Computed properties of MgZnC (P4/nmm)

MgZnC was modelled from Mg2C (Fm-3m) by making a 1 + 1 superlattice of Mg and Zn (001) planes.

We optimised the atoms and lattice with plane-wave HSE06 in VASP, keeping the symmetry. We then ran RPA@r2SCAN (VASP) on the result. For comparison we relaxed it with r2SCAN (VASP).

Computing times, on virtual CPUs of a shared Intel Xeon server
Method | k-points | One run
HSE06 (VASP) | 4×4×3 | not given
r2SCAN (VASP) | 6×6×5 | not given
mBJ (VASP) | 6×6×5 | not given
TM (VASP) | 6×6×5 | not given
B3LYP (Quantum ESPRESSO) | 4×4×3 | 4.2 min on 16 CPUs
RPA@r2SCAN (VASP) | n/a | not given
HSE06+BSE (VASP) | 9×9×6 | not given
One run is the wall time to compute the 6-atom cell from scratch, at fixed geometry with those k-points, plus any analysis of its bands, orbitals and charges, which differs between methods. Semilocal runs correct the energies, forces and stresses of HSE06 (VASP) for a coarse k-mesh, and a single run's time leaves them out. The time of a method with +BSE in its name includes its semilocal bands and screening, but not the run whose gap it borrows. The RPA's time for a cell covers about twenty starts of its program, on the primitive cell and several k-meshes, which count as one run.

A machine-learned potential finds that this structure, once disturbed, distorts and gains at least 71 meV per atom. The formation energy's elemental references include diamond-cubic C. The RPA's numerical error is about 5 meV per atom in a crystal with a clear gap and 15 in one without, or at times three times that, so it doesn't resolve smaller differences. Optical values are for the mean permittivity over polarisations, from direct transitions, broadened by 0.1 eV or more, and lack excitons, local fields and phonons. They have a k-mesh of their own (16×16×12), which can leave them a few per cent off. For HSE06 they come from its own bands, often on a coarser mesh. The onset of absorption is not the band gap. In tests on known crystals, it was typically 23% too low in PBEsol and 8% too low in r2SCAN, but 9% too high with the hybrid HSE06. The HSE06 k-mesh is coarse, which can put its gap about 0.05 eV off.

{"space_group": "P4/nmm (No. 129, origin choice 1)", "abc_angstrom": [3.74, 3.74, 5.253], "angles": [90, 90, 90], "sites": [["C", "2c", 0, 0.5, 0.2479], ["Zn", "2b", 0, 0, 0.5], ["Mg", "2a", 0, 0, 0]]}

Band gap (eV): HSE06 gives 1.52, r2SCAN gives 1.19
Formation energy (eV/atom): HSE06 gives 0.423, r2SCAN gives 0.342, RPA@r2SCAN gives 0.314
Volume per atom (Å³): HSE06 gives 12.25, r2SCAN gives 12.19
Onset of strong absorption (10 per μm), in eV: HSE06 gives 3.20, r2SCAN gives 2.69

In HSE06 the valence edge is mainly C p. The hybrid B3LYP in the program Quantum ESPRESSO disagrees on the band gap, giving 2.07 eV. TM typically makes a semiconductor's gap 1.0 eV too narrow. TM in the program VASP disagrees on the band gap, giving 0.75 eV.

At 0 K, PBEsol in the program VASP finds it unstable against strain, though LDA in the program GPAW finds no imaginary vibration at the zone centre. In HSE06 it is unstable against its elements.